Relaxed structures: ScRu

In ScRu, one Sc atom in 16 was replaced by Nb, Hf or Ta. All runs used one cell of 32 atoms, in which the atoms and the lattice relaxed.

Nb substituting for Sc in ScRu (Pm-3m), 1 in 16, relaxed in PBEsol (VASP):
{"group": "Fm-3m", "cell": {"a": 12.664}, "sites": [["Nb", "4a", 0, 0, 0], ["Ru", "32f", 0.1221, 0.1221, 0.1221], ["Ru", "32f", 0.1257, 0.1257, 0.3743], ["Sc", "4b", 0, 0, 0.5], ["Sc", "8c", 0.25, 0.25, 0.25], ["Sc", "24d", 0, 0.25, 0.25], ["Sc", "24e", 0, 0, 0.2516]]}

Hf substituting for Sc in ScRu (Pm-3m), 1 in 16, relaxed in PBEsol (VASP):
{"group": "Fm-3m", "cell": {"a": 12.683}, "sites": [["Hf", "4a", 0, 0, 0], ["Ru", "32f", 0.124, 0.124, 0.124], ["Ru", "32f", 0.1253, 0.1253, 0.3747], ["Sc", "4b", 0, 0, 0.5], ["Sc", "8c", 0.25, 0.25, 0.25], ["Sc", "24d", 0, 0.25, 0.25], ["Sc", "24e", 0, 0, 0.2514]]}

Ta substituting for Sc in ScRu (Pm-3m), 1 in 16, relaxed in PBEsol (VASP):
{"group": "Fm-3m", "cell": {"a": 12.666}, "sites": [["Ru", "32f", 0.1221, 0.1221, 0.1221], ["Ru", "32f", 0.1257, 0.1257, 0.3743], ["Sc", "4b", 0, 0, 0.5], ["Sc", "8c", 0.25, 0.25, 0.25], ["Sc", "24d", 0, 0.25, 0.25], ["Sc", "24e", 0, 0, 0.2513], ["Ta", "4a", 0, 0, 0]]}

Ta substituting for Sc in ScRu (Pm-3m), 1 in 16, relaxed in r2SCAN (VASP):
{"group": "Fm-3m", "cell": {"a": 12.79}, "sites": [["Ru", "32f", 0.1219, 0.1219, 0.1219], ["Ru", "32f", 0.1257, 0.1257, 0.3743], ["Sc", "4b", 0, 0, 0.5], ["Sc", "8c", 0.25, 0.25, 0.25], ["Sc", "24d", 0, 0.25, 0.25], ["Sc", "24e", 0, 0, 0.2511], ["Ta", "4a", 0, 0, 0]]}
